Relaxed structures: Pt

Films of Pt with (001) faces were cut to different thicknesses. Each has the bulk's composition, and bare surfaces. The in-plane lattice was held at the bulk's, and all atoms relaxed.

The (001) surface of Pt (Fm-3m), 6.0 Å film, relaxed in PBE (GPAW):
3
Lattice="2.8054 0 0 0 2.8054 0 0 0 16.9677" pbc="T T F"
Pt 1.403 1.403 6.567
Pt 0 0 8.484
Pt 1.403 1.403 10.401

The (001) surface of Pt (Fm-3m), 13.9 Å film, relaxed in PBE (GPAW):
7
Lattice="2.8054 0 0 0 2.8054 0 0 0 24.903" pbc="T T F"
Pt 1.403 1.403 6.549
Pt 0 0 8.483
Pt 1.403 1.403 10.462
Pt 0 0 12.452
Pt 1.403 1.403 14.441
Pt 0 0 16.42
Pt 1.403 1.403 18.354

The (001) surface of Pt (Fm-3m), 17.9 Å film, relaxed in PBE (GPAW):
9
Lattice="2.8054 0 0 0 2.8054 0 0 0 28.8707" pbc="T T F"
Pt 1.403 1.403 6.559
Pt 0 0 8.49
Pt 1.403 1.403 10.46
Pt 0 0 12.445
Pt 1.403 1.403 14.435
Pt 0 0 16.426
Pt 1.403 1.403 18.41
Pt 0 0 20.381
Pt 1.403 1.403 22.312
